Relaxed structures: Hf2ZnN

In Hf2ZnN, a fraction x of the Hf atoms was replaced by Zr. Every composition used one cell of 8 atoms with 4 of these sites, and the atoms and the lattice relaxed.

Hf2ZnN (C2/m), relaxed in r2SCAN (our DFT code):
{"group": "C2/m", "cell": {"a": 5.568, "b": 3.215, "c": 7.12, "beta": 105.16}, "sites": [["Hf", "4i", 0.2278, 0, 0.6822], ["N", "2d", 0, 0.5, 0.5], ["Zn", "2a", 0, 0, 0]]}

Hf2ZnN (C2/m), relaxed in PBEsol (our DFT code):
{"group": "C2/m", "cell": {"a": 5.535, "b": 3.196, "c": 7.085, "beta": 105.13}, "sites": [["Hf", "4i", 0.2274, 0, 0.6815], ["N", "2d", 0, 0.5, 0.5], ["Zn", "2a", 0, 0, 0]]}

Hf2ZnN (C2/m), relaxed in HSE12s (our DFT code):
{"group": "C2/m", "cell": {"a": 5.57, "b": 3.217, "c": 7.223, "beta": 104.82}, "sites": [["Hf", "4i", 0.2262, 0, 0.6779], ["N", "2d", 0, 0.5, 0.5], ["Zn", "2a", 0, 0, 0]]}

Hf2ZnN (C2/m), relaxed in HSE06 (our DFT code):
{"group": "C2/m", "cell": {"a": 5.574, "b": 3.22, "c": 7.191, "beta": 104.91}, "sites": [["Hf", "4i", 0.2265, 0, 0.6788], ["N", "2d", 0, 0.5, 0.5], ["Zn", "2a", 0, 0, 0]]}

Hf2ZnN (C2/m), relaxed in LDA (SIESTA):
{"group": "C2/m", "cell": {"a": 5.451, "b": 3.147, "c": 7.018, "beta": 105.01}, "sites": [["Hf", "4i", 0.2279, 0, 0.6833], ["N", "2d", 0, 0.5, 0.5], ["Zn", "2a", 0, 0, 0]]}

Hf3ZrZn2N2 (Cm), relaxed in PBEsol (our DFT code):
{"group": "Cm", "cell": {"a": 13.797, "b": 3.211, "c": 5.56, "beta": 97.59}, "sites": [["Hf", "2a", 0.1561, 0, 0.3848], ["Hf", "2a", 0.1627, 0.5, 0.8899], ["Hf", "2a", 0.3381, 0.5, 0.6106], ["N", "2a", 0.2482, 0.5, 0.2536], ["N", "2a", 0.2494, 0, 0.7456], ["Zn", "2a", 0.0023, 0, 0.9805], ["Zn", "2a", 0.4995, 0, 0.5203], ["Zr", "2a", 0.3437, 0, 0.1147]]}

Hf3ZrZn2N2 (Cm), relaxed in HSE06 (our DFT code):
{"group": "Cm", "cell": {"a": 14.029, "b": 3.233, "c": 5.596, "beta": 97.68}, "sites": [["Hf", "2a", 0.1587, 0, 0.3856], ["Hf", "2a", 0.1632, 0.5, 0.8894], ["Hf", "2a", 0.3377, 0.5, 0.6113], ["N", "2a", 0.2484, 0.5, 0.2534], ["N", "2a", 0.2495, 0, 0.7458], ["Zn", "2a", 0.0017, 0, 0.9879], ["Zn", "2a", 0.4998, 0, 0.5127], ["Zr", "2a", 0.3411, 0, 0.1138]]}

HfZrZnN (C2/m), relaxed in r2SCAN (our DFT code):
{"group": "C2/m", "cell": {"a": 13.729, "b": 3.27, "c": 5.606, "beta": 96.52}, "sites": [["Hf", "4i", 0.0842, 0, 0.8517], ["N", "2b", 0, 0.5, 0], ["N", "2c", 0, 0, 0.5], ["Zn", "4i", 0.246, 0.5, 0.8002], ["Zr", "4i", 0.1006, 0.5, 0.3617]]}

HfZrZnN (C2/m), relaxed in PBEsol (our DFT code):
{"group": "C2/m", "cell": {"a": 13.683, "b": 3.247, "c": 5.559, "beta": 96.34}, "sites": [["Hf", "4i", 0.085, 0, 0.8527], ["N", "2b", 0, 0.5, 0], ["N", "2c", 0, 0, 0.5], ["Zn", "4i", 0.2468, 0.5, 0.7935], ["Zr", "4i", 0.098, 0.5, 0.3613]]}

HfZrZnN (C2/m), relaxed in HSE12s (our DFT code):
{"group": "C2/m", "cell": {"a": 14.083, "b": 3.243, "c": 5.611, "beta": 97.62}, "sites": [["Hf", "4i", 0.0851, 0.5, 0.359], ["N", "2b", 0, 0.5, 0], ["N", "2c", 0, 0, 0.5], ["Zn", "4i", 0.2481, 0, 0.2711], ["Zr", "4i", 0.0922, 0, 0.8649]]}

HfZrZnN (C2/m), relaxed in HSE06 (our DFT code):
{"group": "C2/m", "cell": {"a": 14.008, "b": 3.247, "c": 5.617, "beta": 97.59}, "sites": [["Hf", "4i", 0.0852, 0.5, 0.3585], ["N", "2b", 0, 0.5, 0], ["N", "2c", 0, 0, 0.5], ["Zn", "4i", 0.2479, 0, 0.2746], ["Zr", "4i", 0.0934, 0, 0.8648]]}

HfZrZnN (C2/m), relaxed in LDA (SIESTA):
{"group": "C2/m", "cell": {"a": 13.47, "b": 3.224, "c": 5.5, "beta": 95.78}, "sites": [["Hf", "4i", 0.0842, 0.5, 0.3495], ["N", "2b", 0, 0.5, 0], ["N", "2c", 0, 0, 0.5], ["Zn", "4i", 0.2456, 0, 0.3093], ["Zr", "4i", 0.1018, 0, 0.8597]]}

HfZr3Zn2N2 (Cm), relaxed in PBEsol (our DFT code):
{"group": "Cm", "cell": {"a": 13.786, "b": 3.25, "c": 5.591, "beta": 96.96}, "sites": [["Hf", "2a", 0.3367, 0.5, 0.6072], ["N", "2a", 0.2505, 0.5, 0.2541], ["N", "2a", 0.2516, 0, 0.7466], ["Zn", "2a", 0.001, 0, 0.9724], ["Zn", "2a", 0.4975, 0, 0.5267], ["Zr", "2a", 0.1551, 0, 0.3874], ["Zr", "2a", 0.1634, 0.5, 0.8932], ["Zr", "2a", 0.3443, 0, 0.1124]]}

HfZr3Zn2N2 (Cm), relaxed in HSE06 (our DFT code):
{"group": "Cm", "cell": {"a": 14.067, "b": 3.256, "c": 5.638, "beta": 97.73}, "sites": [["Hf", "2a", 0.1633, 0, 0.3889], ["N", "2a", 0.2486, 0.5, 0.2535], ["N", "2a", 0.2496, 0, 0.7459], ["Zn", "2a", 0.0017, 0.5, 0.4869], ["Zn", "2a", 0.4995, 0.5, 0.0133], ["Zr", "2a", 0.1595, 0.5, 0.886], ["Zr", "2a", 0.3364, 0, 0.1107], ["Zr", "2a", 0.3413, 0.5, 0.6147]]}

Zr2ZnN (C2/m), relaxed in HSE12s (our DFT code):
{"group": "C2/m", "cell": {"a": 5.652, "b": 3.262, "c": 7.258, "beta": 104.93}, "sites": [["N", "2d", 0, 0.5, 0.5], ["Zn", "2a", 0, 0, 0], ["Zr", "4i", 0.2248, 0, 0.6757]]}

Zr2ZnN (C2/m), relaxed in LDA (SIESTA):
{"group": "C2/m", "cell": {"a": 5.578, "b": 3.22, "c": 7.078, "beta": 105.21}, "sites": [["N", "2d", 0, 0.5, 0.5], ["Zn", "2a", 0, 0, 0], ["Zr", "4i", 0.2275, 0, 0.6827]]}
